Hf4SnSe5Te5 (P3m1)

This crystal was built from Hf4ZrSe5Te5 (P3m1; itself made from HfSe2 by substitution) by replacing Zr by Sn.

How was it computed?
We optimised the atoms and lattice with plane-wave r2SCAN+rVV10 in VASP, keeping the symmetry. We then ran the hybrid HSE06 (VASP) on the result. For comparison we relaxed it with rev-vdW-DF2 (VASP).

Computing times, on virtual CPUs of a shared Intel Xeon server
Method | k-points | One run
r2SCAN+rVV10 (VASP) | 9×9×1 | 2.3 min on 8 CPUs
rev-vdW-DF2 (VASP) | 9×9×1 | 2.2 min on 8 CPUs
HSE06 (VASP) | 8×8×1 | 25 min on 16 CPUs
One run is the wall time to compute the 15-atom cell from scratch, at fixed geometry with those k-points, plus any analysis of its bands, orbitals and charges, which differs between methods. HSE06 (VASP) takes its exact exchange from every second k-point along each axis.

HSE06 tends to make a metal's bands too wide and its moments too large, so a GGA is often nearer to measurement. The density of states is a broadened average over interpolated bands, and can be 20% or more from the value at the Fermi level itself.

Where are the atoms?
Trigonal, P3m1 (No. 156), with a = 3.877 Å, c = 32.704 Å
Se 1c (2/3, 1/3, 0.1492), 1c (2/3, 1/3, 0.5525), 1b (1/3, 2/3, 0.4582), 1c (2/3, 1/3, 0.7519), 1b (1/3, 2/3, 0.8437)
Sn 1a (0, 0, 0.4102)
Te 1b (1/3, 2/3, 0.0513), 1c (2/3, 1/3, 0.3539), 1b (1/3, 2/3, 0.2495), 1b (1/3, 2/3, 0.6527), 1c (2/3, 1/3, 0.9420)
Hf 1a (0, 0, 0.9966), 1a (0, 0, 0.1938), 1a (0, 0, 0.5968), 1a (0, 0, 0.7977)

What does the calculation predict?
Property | r2SCAN+rVV10 | HSE06 | rev-vdW-DF2
Formation energy (eV/atom) | −1.051 | n/a | −0.891
Volume per atom (Å³) | 28.38 | n/a | 27.80
Density of states within 0.4 eV of E_F (states/eV per atom) | 0.18 | 0.12 | 0.28

It has no band gap in r2SCAN+rVV10, and the states at the Fermi level are mainly Hf d and Te p. It has none in HSE06 either.